Relaxed structures: Pd4Au3Sn2

Films of Pd4Au3Sn2 were cut with (001) or (100) faces. Each has the bulk's composition, and bare surfaces. Indices refer to the conventional cell of the ordered crystal (C2/m). The in-plane lattice was held at the bulk's, and all atoms relaxed.

Pd4Au3Sn2 (C2/m), relaxed in PBEsol:
{"group": "C2/m", "cell": {"a": 8.593, "b": 4.145, "c": 8.583, "beta": 102.85}, "sites": [["Au", "2a", 0, 0, 0], ["Au", "4i", 0.1614, 0.5, 0.5509], ["Pd", "4i", 0.0009, 0, 0.3235], ["Pd", "4i", 0.169, 0.5, 0.8889], ["Sn", "4i", 0.1703, 0.5, 0.22]]}

The (001) surface of Pd4Au3Sn2 (C2/m), 8.4 Å film, relaxed in r2SCAN:
9
Lattice="4.1698 0 0 -2.0849 4.3308 0 0 0 20.516" pbc="T T F"
Au 0 3.963 6.671
Pd 0 1.262 7.567
Sn 2.085 2.926 8.315
Pd 2.085 0.291 9.427
Au 0 1.924 10.258
Pd 2.085 3.556 11.089
Sn 2.085 0.921 12.201
Pd 0 2.585 12.949
Au 2.085 4.215 13.845

The (001) surface of Pd4Au3Sn2 (C2/m), 8.4 Å film, relaxed in PBEsol:
9
Lattice="4.1453 0 0 -2.0727 4.2965 0 0 0 20.516" pbc="T T F"
Au 0 3.959 6.701
Pd 0 1.267 7.588
Sn 2.073 2.909 8.327
Pd 2.073 0.288 9.435
Au 0 1.908 10.258
Pd 2.073 3.529 11.081
Sn 2.073 0.908 12.189
Pd 0 2.55 12.928
Au 2.073 4.154 13.815

The (100) surface of Pd4Au3Sn2 (C2/m), 8.4 Å film, relaxed in r2SCAN:
18
Lattice="4.1698 0 0 0 8.6669 0 0 0 20.0418" pbc="T T F"
Au 0 3.259 6.6
Sn 0 6.154 6.603
Pd 0 0.44 6.714
Au 2.085 7.649 7.723
Pd 2.085 4.837 7.841
Pd 2.085 1.882 7.941
Au 0 3.547 9.314
Sn 0 0.622 9.352
Pd 0 6.423 9.432
Pd 2.085 8.016 10.61
Au 2.085 2.226 10.728
Sn 2.085 5.151 10.69
Pd 0 3.891 12.101
Pd 0 0.936 12.201
Au 0 6.79 12.319
Pd 2.085 5.333 13.328
Au 2.085 2.514 13.442
Sn 2.085 8.285 13.438

The (100) surface of Pd4Au3Sn2 (C2/m), 8.4 Å film, relaxed in PBEsol:
18
Lattice="4.1453 0 0 0 8.5829 0 0 0 20.0418" pbc="T T F"
Au 0 3.229 6.631
Sn 0 6.102 6.62
Pd 0 0.434 6.736
Au 2.073 7.589 7.763
Pd 2.073 1.875 7.939
Pd 2.073 4.783 7.852
Au 0 3.515 9.325
Sn 0 0.62 9.367
Pd 0 6.371 9.419
Pd 2.073 7.929 10.623
Au 2.073 2.202 10.717
Sn 2.073 5.097 10.675
Pd 0 3.842 12.103
Pd 0 0.934 12.19
Au 0 6.711 12.279
Pd 2.073 5.283 13.306
Au 2.073 2.488 13.411
Sn 2.073 8.198 13.422
